Tetragonal KAgIn2Te4 from first principles

KAgIn2Te4 was built from AgInSe2 (I-42d) by replacing 50% of the Ag by K in an ordered pattern, then replacing Se by Te.

Quantum ESPRESSO relaxed the cell in PBE, with PseudoDojo 0.4.1 norm-conserving PBE pseudopotentials, cutoffs of 80 Ry for the orbitals and 320 Ry for the density, and Gaussian smearing of 0.02 eV. That geometry also served for LDA (VASP).

Computing times, on virtual CPUs of a shared Intel Xeon (Granite Rapids) server
Method | k-points | One run
PBE (Quantum ESPRESSO) | 4×4×4 | 4.1 min on 8 CPUs
LDA (VASP) | 4×4×4 | not given
One run is the wall time to compute the 8-atom cell from scratch, at fixed geometry with those k-points, plus any analysis of its bands, orbitals and charges, which differs between methods.

Spin-orbit coupling is left out of the properties listed below, though the crystal holds Te.

data_KAgIn2Te4
_symmetry_space_group_name_H-M 'I-4'
_symmetry_Int_Tables_number 82
_cell_length_a 7.177
_cell_length_b 7.177
_cell_length_c 12.381
_cell_angle_alpha 90
_cell_angle_beta 90
_cell_angle_gamma 90
loop_
_atom_site_label
_atom_site_fract_x
_atom_site_fract_y
_atom_site_fract_z
Te1 0.2219 0.2185 0.3591
K1 0 0 0
Ag1 0 0.5 0.25
In1 0.5 0 0.25
In2 0 0 0.5

K has 4 Te at 3.33 Å; In has 4 Te at 2.84 to 2.88 Å; Ag has 4 Te at 2.91 Å.

Band gap (eV): PBE gives 0.46, LDA gives 0.31
Formation energy (eV/atom): PBE gives −0.420
Volume per atom (Å³): PBE gives 39.86
Harmonic-mean electron mass (m_e): LDA gives 0.071

In PBE the gap is direct; the valence edge is mainly Te p. r2SCAN in our DFT code has no result, as it relaxes the parent to another structure. The machine-learned potential PET-MAD-S 1.6 has no result, as it relaxes the parent to another structure.